Relaxed structures: BiInAsSb

Films of BiInAsSb with (11-20) faces were cut to different thicknesses. Each has the bulk's composition, and bare surfaces. The in-plane lattice was held at the bulk's, and all atoms relaxed.

The (11-20) surface of BiInAsSb (R3m), 4.1 Å film, relaxed in PBEsol:
8
Lattice="7.6798 0.0004 0 -2.2145 6.7904 0 0 0 15.062" pbc="T T F"
Bi 4.255 5.656 6.101
Sb 0.979 1.41 6.553
As 6.571 3.181 6.66
In 1.857 6.73 7.468
In 2.965 3.334 7.594
As 5.464 6.577 8.402
Sb -0.128 4.805 8.509
Bi 5.363 2.261 8.961

The (11-20) surface of BiInAsSb (R3m), 6.2 Å film, relaxed in PBEsol:
12
Lattice="7.6798 0.0004 0 -2.2145 6.7904 0 0 0 17.124" pbc="T T F"
Sb 1.198 1.675 6.292
As -1.115 3.564 6.549
In 3.635 0.076 6.653
Bi 4.081 5.154 7.017
As 0.511 0.229 8.562
Bi 5.693 1.778 8.562
In 2.585 2.881 8.562
Sb 0.206 4.734 8.562
Bi 4.081 5.154 10.107
In 3.635 0.076 10.471
As -1.115 3.564 10.575
Sb 1.198 1.675 10.832

The (11-20) surface of BiInAsSb (R3m), 8.2 Å film, relaxed in PBEsol:
16
Lattice="7.6798 0.0004 0 -2.2145 6.7904 0 0 0 19.186" pbc="T T F"
Bi 4.602 5.19 5.887
Sb 0.694 1.916 6.068
As 6.505 3.451 7.241
In 2.177 6.271 7.209
In 2.755 3.151 7.679
As 0.081 0.085 7.917
Sb -0.03 5.32 8.809
Bi 5.077 1.779 9.057
Bi 3.97 5.174 10.129
Sb 1.077 1.925 10.377
As -1.026 3.48 11.269
In 1.647 6.546 11.507
As 7.613 0.056 11.945
In 3.284 2.876 11.977
Sb -0.413 5.311 13.118
Bi 5.71 1.795 13.299
